Relaxed structures from a DFT study of Be on Si's site in Si3N4 (P31c)

They can include metastable forms and reference structures, such as a clean host or a free molecule. Learned potentials proposed many of the starting structures, and made any amorphous part.

A periodic cell (BeN48Si35, charge -2), relaxed in r2SCAN:
84
Lattice="3.8763 -6.7139 5.6197 -7.7525 0 5.6197 -3.8763 -6.7139 -5.6197" pbc="T T T"
N -3.873 -6.709 -3.983
N -2.693 -8.846 -2.602
N -6.338 -6.709 -2.588
N -2.622 -4.609 -2.598
N -1.68 -11.119 -1.283
N -5.037 -9.332 -1.275
N -8.782 -6.414 -1.277
N -1.024 -6.397 -1.27
N -5.595 -4.397 -1.261
N -1.156 -2.631 -1.279
N -3.883 -6.707 -1.176
Si -5.505 -6.129 -1.175
Si -2.561 -5.596 -1.176
Si -3.529 -8.426 -1.129
Be -1.362 -9.975 0.002
Si -6.174 -9.605 -0.001
Si -7.973 -7.265 0.002
Si -0.236 -7.335 -0.004
Si -5.237 -3.274 -0.002
Si -2.304 -2.889 0
N -2.63 -8.804 0.22
N -6.329 -6.736 0.217
N -2.674 -4.576 0.215
N -5.582 -9.029 1.542
N -8.773 -7.032 1.539
N -1.032 -7.008 1.536
N -5.031 -4.082 1.54
N -1.689 -2.314 1.533
Si 0.27 -11.69 1.627
N -1.155 -10.809 1.552
Si -2.552 -7.861 1.606
Si -10.321 -7.835 1.648
Si -5.501 -7.292 1.644
Si -3.559 -5.017 1.643
Si -1.624 -0.568 1.638
N -3.879 -6.707 1.66
N -3.872 -11.187 2.506
N -7.748 -4.478 2.498
N 0.01 -4.476 2.493
Si -4.096 -12.868 2.813
Si -2.272 -10.529 2.769
Si -5.219 -10.156 2.821
Si -7.978 -6.168 2.822
Si -0.213 -6.165 2.799
Si -6.181 -3.823 2.814
Si -9.111 -3.447 2.797
Si -1.33 -3.44 2.813
Si 1.595 -3.823 2.87
N -6.494 -11.326 3.023
N -2.673 -8.843 3.028
N -6.326 -6.683 3.026
N 1.413 -6.727 3.035
N -2.629 -4.593 3.028
N -6.544 -2.133 3.026
N -5.034 -9.339 4.349
N -1.024 -6.401 4.346
N -5.565 -4.395 4.347
Si -3.568 -8.422 4.443
Si 2.241 -6.08 4.448
Si -2.558 -5.593 4.449
Si -7.446 -1.693 4.45
Si -6.445 -12.298 4.467
N -3.879 -6.712 4.461
Si -5.516 -6.138 4.465
N -7.757 -8.961 5.289
N -0.005 -8.953 5.312
N -3.875 -2.239 5.303
Si -6.24 -9.601 5.609
Si -0.213 -7.259 5.618
Si -5.229 -3.269 5.63
N -2.633 -8.82 5.839
N -6.338 -6.717 5.847
N 1.427 -6.749 5.832
N -2.673 -4.58 5.837
N -6.505 -2.106 5.829
N -6.498 -11.309 5.856
N -5.551 -9.033 7.144
N -1.028 -7.019 7.153
N -5.032 -4.077 7.157
Si -2.566 -7.829 7.26
Si -5.521 -7.301 7.261
N -3.884 -6.71 7.266
Si -3.571 -5.005 7.271
N -3.88 -6.716 10.073

A periodic cell (BeN48Si35, atomic moments summing to 1.4 μB), relaxed in r2SCAN:
84
Lattice="3.8763 -6.7139 5.6197 -7.7525 0 5.6197 -3.8763 -6.7139 -5.6197" pbc="T T T"
N -3.876 -6.71 -3.978
N -2.679 -8.845 -2.6
N -6.331 -6.695 -2.594
N -2.621 -4.611 -2.597
N -1.667 -11.11 -1.292
N -5.036 -9.337 -1.277
N -8.777 -6.411 -1.283
N -1.022 -6.423 -1.285
N -5.586 -4.393 -1.269
N -1.158 -2.628 -1.274
N -3.88 -6.714 -1.184
Si -5.517 -6.121 -1.173
Si -2.555 -5.593 -1.175
Si -3.543 -8.441 -1.147
Be -1.421 -10.014 0.001
Si -6.18 -9.607 -0.005
Si -7.971 -7.268 -0.008
Si -0.235 -7.249 0.021
Si -5.235 -3.27 -0.004
Si -2.309 -2.891 -0.001
N -2.626 -8.804 0.214
N -6.327 -6.736 0.214
N -2.669 -4.583 0.213
N -1.142 -10.781 1.538
N -5.579 -9.029 1.534
N -8.773 -7.03 1.53
N -1.027 -7.023 1.547
N -5.035 -4.082 1.536
N -1.689 -2.317 1.531
Si 0.286 -11.691 1.631
Si -2.559 -7.86 1.616
Si -10.307 -7.84 1.644
Si -5.511 -7.299 1.639
N -3.881 -6.707 1.647
Si -3.564 -5.002 1.641
Si -1.638 -0.582 1.639
N -3.866 -11.185 2.5
N -7.749 -4.476 2.497
N 0.007 -4.478 2.496
Si -4.095 -12.87 2.806
Si -2.277 -10.526 2.78
Si -5.221 -10.161 2.799
Si -7.973 -6.164 2.8
Si -0.211 -6.16 2.819
Si -6.18 -3.818 2.809
Si 1.59 -3.826 2.847
Si -9.104 -3.449 2.815
Si -1.338 -3.442 2.811
N -6.501 -11.317 3.028
N -2.679 -8.842 3.027
N -6.331 -6.696 3.029
N 1.416 -6.722 3.04
N -2.627 -4.601 3.025
N -6.552 -2.131 3.024
N -5.059 -9.326 4.332
N -1.028 -6.405 4.347
N -5.57 -4.394 4.343
Si -3.571 -8.419 4.447
Si -6.428 -12.301 4.458
N -3.882 -6.71 4.457
Si -5.518 -6.125 4.456
Si 2.238 -6.085 4.453
Si -2.553 -5.588 4.452
Si -7.445 -1.706 4.452
N -0.005 -8.952 5.308
N -3.875 -2.239 5.298
N -7.765 -8.967 5.396
Si -6.164 -9.639 5.636
Si -0.216 -7.262 5.617
Si -5.226 -3.27 5.622
N -2.641 -8.823 5.836
N -6.332 -6.724 5.844
N 1.427 -6.743 5.833
N -2.674 -4.58 5.837
N -6.505 -2.107 5.832
N -6.496 -11.316 5.855
N -5.568 -9.03 7.158
N -1.027 -7.018 7.15
N -5.034 -4.079 7.153
Si -2.556 -7.832 7.26
Si -5.518 -7.293 7.27
N -3.882 -6.71 7.275
Si -3.571 -4.997 7.267
N -3.878 -6.713 10.09

A periodic cell (BeN48Si35, charge -1, atomic moments summing to 0.7 μB), relaxed in r2SCAN:
84
Lattice="3.8763 -6.7139 5.6197 -7.7525 0 5.6197 -3.8763 -6.7139 -5.6197" pbc="T T T"
N -3.872 -6.709 -3.986
N -2.679 -8.846 -2.602
N -6.331 -6.698 -2.595
N -2.62 -4.615 -2.596
N -1.676 -11.123 -1.302
N -5.037 -9.332 -1.283
N -8.778 -6.409 -1.283
N -1.023 -6.42 -1.276
N -5.589 -4.395 -1.265
N -1.156 -2.629 -1.272
N -3.888 -6.711 -1.179
Si -5.507 -6.129 -1.175
Si -2.573 -5.603 -1.174
Si -3.536 -8.426 -1.14
Be -1.443 -10.024 -0.008
Si -6.176 -9.604 -0.009
Si -7.973 -7.264 -0.005
Si -0.24 -7.246 0.03
Si -5.237 -3.272 -0.003
Si -2.307 -2.893 0.003
N -2.635 -8.798 0.215
N -6.331 -6.732 0.217
N -2.667 -4.585 0.214
N -1.135 -10.782 1.549
N -5.58 -9.029 1.535
N -8.775 -7.026 1.532
N -5.03 -4.082 1.536
N -1.69 -2.313 1.531
Si 0.285 -11.704 1.63
Si -2.569 -7.865 1.606
Si -10.319 -7.838 1.643
Si -5.501 -7.292 1.638
N -1.025 -7.023 1.555
Si -3.561 -5.015 1.644
Si -1.623 -0.572 1.636
N -3.88 -6.706 1.658
N -3.866 -11.183 2.503
N -7.747 -4.478 2.498
N 0.005 -4.477 2.485
Si -4.091 -12.87 2.807
Si -2.274 -10.519 2.782
Si -5.22 -10.158 2.803
Si -7.976 -6.167 2.808
Si -0.207 -6.158 2.823
Si -6.178 -3.817 2.808
Si -9.106 -3.454 2.822
Si -1.336 -3.439 2.808
Si 1.59 -3.826 2.853
N -6.5 -11.316 3.022
N -2.676 -8.838 3.032
N -6.333 -6.698 3.029
N 1.416 -6.728 3.035
N -2.626 -4.599 3.026
N -6.55 -2.132 3.022
N -5.057 -9.325 4.34
N -5.569 -4.395 4.34
Si -3.567 -8.408 4.445
N -1.026 -6.402 4.352
Si 2.248 -6.087 4.447
Si -6.441 -12.309 4.452
N -3.881 -6.707 4.461
Si -5.512 -6.13 4.455
Si -2.558 -5.588 4.452
Si -7.443 -1.696 4.452
N -0.005 -8.952 5.313
N -3.875 -2.237 5.298
N -7.762 -8.97 5.394
Si -6.158 -9.646 5.644
Si -0.21 -7.259 5.621
Si -5.228 -3.269 5.621
N -2.643 -8.825 5.838
N -6.336 -6.718 5.842
N 1.43 -6.742 5.832
N -2.672 -4.577 5.838
N -6.505 -2.109 5.829
N -6.495 -11.319 5.851
N -5.037 -4.08 7.147
N -5.561 -9.035 7.161
N -1.028 -7.018 7.152
Si -2.563 -7.828 7.259
Si -5.516 -7.29 7.266
N -3.884 -6.71 7.263
Si -3.575 -5.003 7.264
N -3.876 -6.718 10.068

A periodic cell (BeN48Si35, charge -2), relaxed in r2SCAN:
84
Lattice="3.8763 -6.7139 5.6197 -7.7525 0 5.6197 -3.8763 -6.7139 -5.6197" pbc="T T T"
N -3.876 -6.713 -3.988
N -2.682 -8.85 -2.603
N -6.333 -6.706 -2.593
N -2.629 -4.61 -2.592
N -1.666 -11.112 -1.276
N -5.053 -9.32 -1.282
N -8.778 -6.409 -1.277
N -1.025 -6.411 -1.272
N -5.564 -4.402 -1.278
N -1.161 -2.624 -1.277
N -3.88 -6.717 -1.192
Si -5.501 -6.134 -1.171
Si -2.56 -5.609 -1.157
Si -3.544 -8.426 -1.126
Si -1.393 -9.947 0.02
Si -6.182 -9.602 0.001
Si -7.968 -7.267 0.002
Si -5.234 -3.271 -0.004
Si -2.312 -2.899 0.003
Si -0.261 -7.271 0.059
N -2.643 -8.837 0.213
N -6.335 -6.739 0.209
N -2.672 -4.577 0.212
N -1.159 -10.813 1.534
N -5.598 -9.028 1.535
N -8.782 -7.025 1.532
N -1.02 -7.01 1.543
N -5.025 -4.068 1.536
N -1.685 -2.315 1.528
Si 0.305 -11.719 1.639
Si -10.317 -7.84 1.644
Be -2.557 -7.83 1.645
Si -5.459 -7.282 1.634
N -3.889 -6.71 1.639
Si -3.567 -5.069 1.637
Si -1.629 -0.58 1.641
N -3.868 -11.192 2.498
N -7.753 -4.483 2.5
N 0.003 -4.473 2.518
Si -4.091 -12.87 2.808
Si -2.304 -10.468 2.807
Si -5.206 -10.139 2.805
Si -7.97 -6.179 2.823
Si -0.239 -6.187 2.777
Si -6.176 -3.828 2.802
Si 1.569 -3.822 2.825
Si -9.107 -3.45 2.809
Si -1.352 -3.442 2.817
N -6.495 -11.316 3.02
N -2.663 -8.839 3.031
N -6.334 -6.701 3.021
N 1.433 -6.684 3.027
N -2.639 -4.587 3.024
N -6.547 -2.136 3.026
N -5.038 -9.331 4.346
N -5.576 -4.407 4.343
Si -6.432 -12.299 4.449
Si -3.535 -8.417 4.402
N -1.015 -6.384 4.353
Si -5.507 -6.155 4.445
Si 2.248 -6.123 4.447
Si -2.561 -5.597 4.432
Si -7.442 -1.702 4.448
N -3.875 -6.711 4.47
N -7.755 -8.955 5.313
N 0 -8.945 5.307
N -3.887 -2.242 5.302
Si -6.189 -9.595 5.613
Si -0.222 -7.255 5.612
Si -5.231 -3.281 5.619
N -6.531 -11.295 5.84
N -2.638 -8.826 5.839
N -6.326 -6.75 5.827
N 1.428 -6.736 5.835
N -2.678 -4.579 5.827
N -6.51 -2.116 5.832
N -5.563 -9.033 7.157
N -1.025 -7.022 7.154
N -5.034 -4.088 7.158
Si -2.562 -7.838 7.253
Si -5.515 -7.292 7.256
N -3.876 -6.713 7.273
Si -3.558 -5.01 7.258
N -3.871 -6.714 10.075

A periodic cell (BeN48Si35, atomic moments summing to 1.4 μB), relaxed in r2SCAN:
84
Lattice="3.8763 -6.7139 5.6197 -7.7525 0 5.6197 -3.8763 -6.7139 -5.6197" pbc="T T T"
N -3.875 -6.715 -3.943
N -2.684 -8.854 -2.59
N -6.33 -6.699 -2.585
N -2.63 -4.609 -2.584
N -1.677 -11.116 -1.281
N -5.05 -9.331 -1.281
N -8.775 -6.403 -1.274
N -1.023 -6.409 -1.267
N -5.563 -4.396 -1.282
N -1.16 -2.623 -1.277
Si -5.521 -6.122 -1.162
Si -2.55 -5.595 -1.154
Si -3.553 -8.444 -1.125
N -3.883 -6.717 -1.088
Si -1.388 -9.976 0.015
Si -6.193 -9.607 -0.008
Si -7.981 -7.267 0.003
Si -0.233 -7.272 0.021
Si -5.23 -3.263 -0.011
Si -2.304 -2.884 0.001
N -2.633 -8.839 0.22
N -6.339 -6.734 0.218
N -2.662 -4.575 0.22
N -1.151 -10.819 1.531
N -5.592 -9.04 1.53
N -8.786 -7.027 1.539
N -1.016 -7.011 1.542
N -5.04 -4.07 1.531
N -1.686 -2.311 1.531
Si 0.316 -11.724 1.644
Si -10.316 -7.842 1.649
Be -2.547 -7.848 1.626
Si -5.524 -7.314 1.638
N -3.886 -6.709 1.634
Si -3.567 -4.992 1.639
Si -1.631 -0.578 1.65
N -3.869 -11.185 2.493
N -7.756 -4.479 2.498
N -0.002 -4.48 2.502
Si -4.092 -12.871 2.814
Si -2.296 -10.502 2.794
Si -5.226 -10.158 2.802
Si -7.979 -6.166 2.813
Si -0.215 -6.178 2.815
Si -6.187 -3.817 2.806
Si 1.575 -3.825 2.815
Si -9.106 -3.445 2.812
Si -1.351 -3.435 2.808
N -6.506 -11.321 3.021
N -2.657 -8.84 3.007
N -6.336 -6.697 3.023
N 1.436 -6.698 3.026
N -2.631 -4.594 3.023
N -6.551 -2.129 3.022
N -5.038 -9.33 4.332
N -5.576 -4.399 4.34
Si -3.543 -8.426 4.41
N -3.879 -6.709 4.371
N -1.016 -6.394 4.356
Si -5.521 -6.133 4.442
Si -2.547 -5.588 4.437
Si -6.431 -12.305 4.451
Si 2.251 -6.132 4.452
Si -7.442 -1.702 4.45
N -7.753 -8.961 5.335
N 0.003 -8.945 5.305
N -3.887 -2.239 5.3
Si -6.17 -9.611 5.623
Si -0.213 -7.257 5.624
Si -5.235 -3.273 5.618
N -6.528 -11.301 5.842
N -2.631 -8.813 5.826
N -6.321 -6.748 5.826
N 1.432 -6.734 5.84
N -2.682 -4.582 5.825
N -6.514 -2.114 5.839
N -5.561 -9.033 7.155
N -1.022 -7.018 7.156
N -3.875 -6.712 7.233
N -5.037 -4.09 7.152
Si -2.556 -7.832 7.254
Si -5.505 -7.297 7.253
Si -3.565 -5.01 7.256
N -3.872 -6.714 10.077

A periodic cell (BeN48Si35, charge -1, atomic moments summing to 0.7 μB), relaxed in r2SCAN:
84
Lattice="3.8763 -6.7139 5.6197 -7.7525 0 5.6197 -3.8763 -6.7139 -5.6197" pbc="T T T"
N -3.875 -6.713 -3.948
N -2.682 -8.847 -2.59
N -6.331 -6.706 -2.586
N -2.628 -4.612 -2.586
N -1.668 -11.111 -1.272
N -5.053 -9.324 -1.281
N -8.777 -6.407 -1.275
N -1.018 -6.411 -1.274
N -5.568 -4.397 -1.281
N -1.158 -2.625 -1.276
Si -5.518 -6.122 -1.167
Si -2.542 -5.601 -1.153
Si -3.546 -8.444 -1.116
N -3.881 -6.715 -1.101
Si -1.385 -9.955 0.022
Si -6.191 -9.611 -0.008
Si -7.978 -7.27 0
Si -5.234 -3.262 -0.014
Si -2.308 -2.887 0.001
Si -0.254 -7.274 0.053
N -2.639 -8.837 0.226
N -6.336 -6.74 0.214
N -2.668 -4.572 0.214
N -1.157 -10.816 1.535
N -5.599 -9.044 1.531
N -8.782 -7.028 1.534
N -1.017 -7.001 1.536
N -5.035 -4.072 1.53
N -1.686 -2.312 1.529
Si 0.306 -11.718 1.645
Be -2.514 -7.845 1.642
Si -5.509 -7.317 1.635
N -3.881 -6.718 1.638
Si -3.558 -5.008 1.638
Si -1.631 -0.579 1.647
Si -10.315 -7.842 1.652
N -3.87 -11.197 2.493
N -7.755 -4.481 2.496
N 0.006 -4.472 2.516
Si -4.093 -12.874 2.809
Si -2.308 -10.479 2.797
Si -5.212 -10.155 2.807
Si -7.976 -6.172 2.815
Si -0.229 -6.185 2.775
Si -6.185 -3.82 2.803
Si 1.572 -3.822 2.829
Si -9.107 -3.446 2.809
Si -1.341 -3.438 2.81
N -6.499 -11.324 3.02
N -2.666 -8.839 3.02
N -6.329 -6.694 3.017
N 1.439 -6.683 3.026
N -2.634 -4.588 3.025
N -6.549 -2.13 3.023
N -5.042 -9.335 4.341
N -1.009 -6.385 4.348
N -5.578 -4.401 4.341
Si -3.543 -8.433 4.397
N -3.878 -6.71 4.388
Si -5.52 -6.14 4.446
Si 2.249 -6.122 4.449
Si -2.544 -5.595 4.432
Si -7.442 -1.701 4.45
Si -6.432 -12.301 4.454
N -7.755 -8.956 5.311
N 0.002 -8.943 5.305
N -3.888 -2.242 5.3
Si -6.191 -9.6 5.616
Si -0.217 -7.254 5.613
Si -5.236 -3.277 5.622
N -6.532 -11.299 5.845
N -2.639 -8.818 5.83
N -6.321 -6.753 5.823
N 1.431 -6.736 5.838
N -2.684 -4.586 5.822
N -6.513 -2.113 5.837
N -5.566 -9.034 7.155
Si -2.559 -7.835 7.25
N -1.023 -7.024 7.153
N -3.877 -6.713 7.241
N -5.035 -4.084 7.159
Si -5.515 -7.297 7.255
Si -3.564 -5.009 7.258
N -3.872 -6.714 10.078

A periodic cell (BeN96Si71, charge -2), relaxed in r2SCAN:
168
Lattice="0 13.4278 0 11.6288 6.7139 0 -3.8763 6.7139 -11.2395" pbc="T T T"
Si 6.359 16.906 -11.223
Si 1.571 17.26 -11.237
Si 7.49 19.582 -11.183
Si 2.531 23.581 -11.233
Si 5.443 23.956 -11.237
N -2.656 8.846 -11.02
N 1.248 11.318 -11.025
N -2.449 13.387 -11.035
N 5.3 13.408 -11.026
N 1.2 15.566 -11.028
N -2.635 18.024 -11.023
N 5.11 18.013 -11.027
N 1.414 20.116 -11.028
N 5.076 22.28 -11.028
N 2.726 9.359 -9.701
N -1.686 11.113 -9.707
N 2.85 13.12 -9.707
N -1.159 16.049 -9.704
N 6.588 16.041 -9.709
N 2.157 17.826 -9.704
N -1.032 19.835 -9.711
N 6.734 19.848 -9.701
N 6.065 24.543 -9.712
Si 1.315 12.309 -9.6
Si 6.123 12.849 -9.6
Si -1.64 12.852 -9.602
N -0.001 13.43 -9.596
N 7.753 13.429 -9.597
Si 0.318 15.132 -9.596
Si 8.052 15.139 -9.605
Si -2.562 19.02 -9.599
Be 5.192 19.026 -9.595
Si 2.293 19.572 -9.603
N 3.859 20.149 -9.597
Si 4.186 21.787 -9.6
N -0.001 8.951 -8.739
N 3.885 15.663 -8.743
N 7.754 22.383 -8.727
Si 7.511 20.666 -8.466
Si -0.215 7.258 -8.432
Si 1.577 9.603 -8.436
Si -1.354 9.985 -8.434
Si 3.662 13.987 -8.434
Si -2.311 16.313 -8.427
Si 5.447 16.391 -8.436
Si 2.551 16.719 -8.434
Si 6.396 23.405 -8.436
N -2.633 8.827 -8.216
N 1.202 11.293 -8.214
N 5.297 13.435 -8.212
N -2.444 13.463 -8.213
N 1.258 15.543 -8.218
N -2.665 18.007 -8.213
N 5.093 18.018 -8.204
N 1.414 20.152 -8.214
N 5.114 22.267 -8.212
N -1.032 7.021 -6.899
N 2.181 9.027 -6.897
N -1.16 10.808 -6.898
N 6.59 10.812 -6.903
N 2.849 13.734 -6.9
N -1.683 15.745 -6.893
N 6.068 15.738 -6.903
N 2.712 17.531 -6.893
N 6.738 20.467 -6.89
Si 2.251 7.283 -6.802
Si 0.311 11.73 -6.791
Si 8.063 11.727 -6.793
N 0.003 13.432 -6.782
N 7.751 13.428 -6.789
Si -1.631 14.009 -6.793
Si 6.12 14.015 -6.796
Si 1.32 14.557 -6.794
Si 9.065 14.553 -6.791
Si 4.219 18.439 -6.838
N 3.875 20.144 -6.766
Si 5.194 21.255 -6.807
N 3.875 11.19 -5.932
N -0.003 17.905 -5.927
N 7.751 17.906 -5.927
Si -0.222 6.166 -5.621
Si 2.526 10.15 -5.624
Si 5.449 10.532 -5.627
Si 3.657 12.879 -5.626
Si -1.353 16.873 -5.618
Si 6.387 16.875 -5.635
Si 1.575 17.257 -5.628
Si 9.32 17.253 -5.622
Si 7.526 19.598 -5.627
N 1.42 6.695 -5.406
N 5.082 8.848 -5.411
N 1.246 11.313 -5.405
N 8.997 11.318 -5.409
N 5.298 13.405 -5.406
N 1.205 15.566 -5.404
N 8.96 15.565 -5.403
N 5.11 18.027 -5.397
N 9.178 20.117 -5.404
N -1.162 2.621 -4.088
N -1.03 6.408 -4.089
N 2.717 9.332 -4.088
N 6.06 11.114 -4.094
N 2.849 13.123 -4.091
N 6.592 16.052 -4.092
N 2.183 17.828 -4.087
N 9.941 17.824 -4.087
N 6.725 19.836 -4.085
Si 2.245 6.137 -3.985
N 3.875 6.714 -3.971
Si 4.195 8.413 -3.986
Si 1.318 12.304 -3.98
Si 9.064 12.303 -3.976
Si 6.122 12.85 -3.98
N 0.001 13.427 -3.975
N 7.75 13.43 -3.987
Si 0.311 15.132 -3.979
Si 8.063 15.131 -3.976
Si 5.191 19.016 -3.985
Si 9.997 19.561 -3.979
N -0.003 8.947 -3.124
N 7.751 8.953 -3.12
N 3.876 15.668 -3.124
Si -0.228 7.256 -2.799
Si 7.53 7.267 -2.81
Si 1.569 9.597 -2.811
Si 9.324 9.611 -2.801
Si 6.404 9.998 -2.805
Si 3.655 13.98 -2.81
Si 5.452 16.319 -2.81
Si 2.526 16.705 -2.809
Si 10.274 16.693 -2.808
N 1.422 6.739 -2.601
N 5.123 8.829 -2.599
N 1.207 11.289 -2.596
N 8.938 11.29 -2.605
N 5.297 13.455 -2.598
N 1.248 15.541 -2.596
N 8.998 15.536 -2.591
N 5.085 18.006 -2.592
N 9.174 20.161 -2.593
N 2.718 4.092 -1.276
N 6.724 7.024 -1.276
N 2.183 9.023 -1.278
N 9.955 9.029 -1.284
N 6.575 10.82 -1.284
N 2.845 13.731 -1.282
N 10.604 13.727 -1.276
N 6.061 15.745 -1.276
N 10.466 17.521 -1.279
Si 4.189 5.014 -1.169
N 3.876 6.715 -1.17
Si 2.238 7.282 -1.167
Si 10.001 7.306 -1.17
Si 5.189 7.84 -1.172
Si 0.31 11.723 -1.169
N 0 13.425 -1.167
N 7.748 13.426 -1.19
Si 6.128 14.002 -1.163
Si 9.07 14.532 -1.154
Si 1.315 14.552 -1.166
Si 8.085 11.717 -1.123
N -0.003 4.472 -0.316
N 3.866 11.187 -0.319
N 7.753 17.91 -0.32
Si 1.556 3.83 0
Si 7.532 6.166 -0.001
Si 2.523 10.15 0
Si 3.658 12.875 -0.002

A periodic cell (BeN96Si71, atomic moments summing to 1.4 μB), relaxed in r2SCAN:
168
Lattice="0 13.4278 0 11.6288 6.7139 0 -3.8763 6.7139 -11.2395" pbc="T T T"
Si -2.297 10.529 -11.227
Si 6.354 16.882 -11.219
Si 7.522 19.581 -11.223
N -2.647 8.841 -11.015
N 1.246 11.324 -11.028
N -2.446 13.393 -11.035
N 5.304 13.406 -11.025
N 1.199 15.561 -11.032
N -2.635 18.022 -11.02
N 5.115 18.014 -11.018
N 1.405 20.121 -11.019
N 5.091 22.283 -11.014
N 2.717 9.359 -9.707
N -1.68 11.112 -9.701
N 2.853 13.128 -9.708
N -1.162 16.045 -9.708
N 6.6 16.025 -9.711
N 2.157 17.819 -9.711
N -1.035 19.831 -9.708
N 6.733 19.848 -9.698
N 6.066 24.546 -9.708
Si 1.318 12.313 -9.6
Si -1.629 12.849 -9.605
Si 6.121 12.855 -9.595
N 0.001 13.431 -9.601
N 7.753 13.423 -9.589
Si 0.315 15.13 -9.602
Si 8.069 15.126 -9.599
Si -2.565 19.015 -9.597
Be 5.199 18.994 -9.62
Si 2.224 19.543 -9.601
N 3.863 20.147 -9.607
Si 4.184 21.862 -9.598
N 3.885 15.671 -8.75
N -0.001 8.952 -8.743
N 7.751 22.377 -8.74
Si -0.231 7.266 -8.435
Si 1.567 9.613 -8.434
Si -1.352 9.987 -8.424
Si 3.661 13.986 -8.428
Si -2.301 16.315 -8.429
Si 5.462 16.349 -8.447
Si 2.531 16.7 -8.441
Si 7.538 20.683 -8.421
Si 6.404 23.42 -8.435
N -2.627 8.823 -8.209
N 1.204 11.298 -8.214
N -2.445 13.448 -8.211
N 5.299 13.443 -8.207
N 1.25 15.538 -8.218
N -2.671 18.001 -8.211
N 5.106 18.013 -8.231
N 1.41 20.159 -8.216
N 5.124 22.262 -8.219
N -1.03 7.021 -6.897
N 2.185 9.031 -6.904
N -1.159 10.806 -6.891
N 6.594 10.805 -6.9
N 2.853 13.737 -6.895
N -1.692 15.742 -6.895
N 6.069 15.739 -6.904
N 2.719 17.526 -6.911
N 3.873 20.147 -6.866
N 6.736 20.461 -6.885
Si 2.233 7.298 -6.803
Si 0.312 11.728 -6.787
Si 8.066 11.725 -6.783
N 0.003 13.429 -6.784
N 7.752 13.425 -6.771
Si -1.627 14.005 -6.784
Si 6.122 14.012 -6.786
Si 1.32 14.551 -6.791
Si 9.067 14.55 -6.782
Si 4.212 18.428 -6.831
Si 5.206 21.267 -6.804
N 3.874 11.191 -5.936
N 0.001 17.904 -5.933
N 7.754 17.905 -5.93
Si -0.223 6.163 -5.622
Si 2.523 10.156 -5.624
Si 5.445 10.538 -5.626
Si 3.658 12.879 -5.62
Si -1.35 16.87 -5.617
Si 6.398 16.869 -5.632
Si 1.578 17.253 -5.63
Si 9.324 17.251 -5.614
Si 7.535 19.593 -5.615
N 1.425 6.691 -5.412
N 5.075 8.848 -5.416
N 1.246 11.316 -5.403
N 9 11.318 -5.399
N 5.302 13.406 -5.398
N 1.208 15.566 -5.407
N 8.96 15.562 -5.394
N 5.122 18.038 -5.415
N 9.18 20.116 -5.4
N -1.159 2.623 -4.087
N -1.026 6.406 -4.085
N 2.714 9.335 -4.092
N 6.059 11.111 -4.092
N 2.852 13.12 -4.086
N 6.591 16.054 -4.089
N 2.188 17.827 -4.092
N 9.938 17.824 -4.08
N 6.728 19.836 -4.084
Si 2.246 6.132 -3.988
N 3.877 6.715 -4.016
Si 4.188 8.42 -3.988
Si 1.318 12.306 -3.978
Si 9.07 12.302 -3.966
Si 6.119 12.844 -3.971
N 0.001 13.428 -3.975
Si 0.313 15.131 -3.979
Si 8.062 15.134 -3.969
Si 5.197 19.019 -3.989
Si 10 19.561 -3.973
N 7.751 13.429 -3.938
N -0.002 8.95 -3.12
N 7.755 8.954 -3.118
N 3.874 15.666 -3.121
Si -0.22 7.263 -2.806
Si 7.536 7.266 -2.809
Si 1.57 9.604 -2.812
Si 9.329 9.608 -2.801
Si 6.404 9.991 -2.81
Si 3.654 13.979 -2.809
Si 5.446 16.32 -2.814
Si 2.522 16.701 -2.812
Si 10.276 16.697 -2.804
N 1.425 6.736 -2.603
N 5.123 8.825 -2.604
N 1.208 11.291 -2.593
N 8.943 11.293 -2.589
N 5.3 13.453 -2.587
N 1.246 15.542 -2.594
N 8.995 15.534 -2.58
N 5.078 18.008 -2.6
N 9.177 20.161 -2.59
N 2.712 4.096 -1.278
N 6.726 7.024 -1.279
N 2.183 9.024 -1.28
N 9.961 9.027 -1.281
N 6.574 10.818 -1.285
N 2.845 13.731 -1.28
N 10.607 13.73 -1.269
N 6.06 15.748 -1.276
N 10.471 17.521 -1.275
Si 4.186 5.015 -1.174
N 3.877 6.714 -1.187
Si 2.245 7.289 -1.174
Si 10.005 7.3 -1.169
Si 5.193 7.837 -1.177
Si 0.314 11.728 -1.169
N 0.003 13.427 -1.163
Si 6.106 14.014 -1.155
Si 1.317 14.553 -1.167
Si 8.077 11.697 -1.118
N 7.743 13.43 -1.084
Si 9.079 14.544 -1.148
N -0.001 4.466 -0.272
N 3.864 11.187 -0.32
N 7.755 17.91 -0.316
Si 7.535 6.171 -0.002
Si 2.52 10.149 -0.002
Si 5.438 10.535 -0.01
Si 3.642 12.872 -0.003
Si 6.4 16.881 -0.003
Si 9.326 17.26 0
